Computed properties of Hf5SnSe12 (F222)

Hf5SnSe12 was modelled from GeSe2 (Fdd2) by replacing Ge by Sn, then replacing 83.3% of the Sn by Hf in an ordered pattern.

The geometry is from PBEsol (our DFT code, 420 eV cutoff) under symmetry constraints. Values from the hybrid HSE06 (our DFT code) and the machine-learned potential PET-OMat-S follow a separate relaxation.

Computing times, on virtual CPUs of a shared AMD EPYC server
Method | k-points | One run
PBEsol (our DFT code) | 3×3×3 | 1.8 min on 1 CPU
r2SCAN (our DFT code) | 3×3×3 | 67 s on 2 CPUs
PBE0 (our DFT code) | 3×3×3 | 2.4 min on 6 CPUs
HSE06 (our DFT code) | 3×3×3 | 1.8 min on 6 CPUs
HSE06 (VASP) | 3×3×3 | not given
PET-OMat-S | n/a | under 1 s on 1 CPU
One run is the wall time to compute the 18-atom cell from scratch, at fixed geometry with those k-points, plus any analysis of its bands, orbitals and charges, which differs between methods. Semilocal runs correct the energies, forces and stresses of PBE0 (our DFT code), HSE06 (our DFT code) and HSE06 (VASP) for a coarse k-mesh, and a single run's time leaves them out.

An atom moved by 1.4 Å as the cell relaxed, so its bonds may not be those that it was built with. The cell's proportions changed by 26% as it relaxed. The HSE06 k-mesh is coarse, which can put its gap about 0.1 eV off.

The crystal is orthorhombic (F222). Its primitive cell in POSCAR format:
Hf5SnSe12
1.0
5.366 0 3.7653
5.366 0 -3.7653
-0.0001 11.195 3.7653
Hf Sn Se
5 1 12
Direct
0.0549 0.9451 0
0.2213 0.7787 0.6673
0.8886 0.1114 0.3327
0.4729 0.0271 0.1641
0.137 0.363 0.8359
0.3049 0.1951 0.5
0.8898 0.1169 0.834
0.7171 0.2762 0.166
0.1343 0.3619 0.3292
0.9673 0.5365 0.6708
0.3861 0.6073 0.834
0.2267 0.7799 0.166
0.6463 0.8575 0.3292
0.4718 0.0244 0.6708
0.0519 0.942 0.5
0.558 0.4481 0.5
0.3031 0.1933 0
0.8067 0.6969 0

At 0 K, PBEsol finds no imaginary vibration at the zone centre.

Property | PBEsol | HSE06 | PET-OMat-S
Band gap (eV) | 0.05 | 0.84 | n/a
Formation energy (eV/atom) | −1.071 | −1.250 | −1.088
Volume per atom (Å³) | 25.13 | 26.37 | 26.56
Bulk modulus (GPa) | 41 | n/a | 41
Harmonic-mean electron mass (m_e) | n/a | 0.524 | n/a